Relaxed structures: Pb2AlNbO6

Biaxial strain was applied to Pb2AlNbO6 in the (100) plane. Positive strain is tensile. Indices refer to the conventional cell of the ordered crystal (P4/mmm). The atoms and the rest of the lattice relaxed, so that the only stress is the imposed one.

Pb2AlNbO6 (P4/mmm), -1% biaxial strain in the (100) plane, relaxed in PBE (VASP):
{"group": "Pmmm", "cell": {"a": 3.944, "b": 4.014, "c": 7.812}, "sites": [["Al", "1a", 0, 0, 0], ["Nb", "1c", 0, 0, 0.5], ["O", "1b", 0.5, 0, 0], ["O", "1d", 0.5, 0, 0.5], ["O", "1e", 0, 0.5, 0], ["O", "1g", 0, 0.5, 0.5], ["O", "2q", 0, 0, 0.2463], ["Pb", "2t", 0.5, 0.5, 0.2179]]}

Pb2AlNbO6 (P4/mmm), +1% biaxial strain in the (100) plane, relaxed in PBE (VASP):
{"group": "Pmmm", "cell": {"a": 3.957, "b": 4.024, "c": 7.97}, "sites": [["Al", "1a", 0, 0, 0], ["Nb", "1c", 0, 0, 0.5], ["O", "1b", 0.5, 0, 0], ["O", "1d", 0.5, 0, 0.5], ["O", "1e", 0, 0.5, 0], ["O", "1g", 0, 0.5, 0.5], ["O", "2q", 0, 0, 0.248], ["Pb", "2t", 0.5, 0.5, 0.2166]]}

Pb2AlNbO6 (P4/mmm), +2% biaxial strain in the (100) plane, relaxed in PBE (VASP):
{"group": "Pmmm", "cell": {"a": 3.931, "b": 4.064, "c": 8.049}, "sites": [["Al", "1a", 0, 0, 0], ["Nb", "1c", 0, 0, 0.5], ["O", "1b", 0.5, 0, 0], ["O", "1d", 0.5, 0, 0.5], ["O", "1e", 0, 0.5, 0], ["O", "1g", 0, 0.5, 0.5], ["O", "2q", 0, 0, 0.2489], ["Pb", "2t", 0.5, 0.5, 0.2161]]}

Pb2AlNbO6 (P4/mmm), +2% biaxial strain in the (100) plane, other dimensions held, relaxed in PBE (VASP):
{"group": "Pmmm", "cell": {"a": 3.984, "b": 4.064, "c": 8.049}, "sites": [["Al", "1a", 0, 0, 0], ["Nb", "1c", 0, 0, 0.5], ["O", "1b", 0.5, 0, 0], ["O", "1d", 0.5, 0, 0.5], ["O", "1e", 0, 0.5, 0], ["O", "1g", 0, 0.5, 0.5], ["O", "2q", 0, 0, 0.249], ["Pb", "2t", 0.5, 0.5, 0.2159]]}
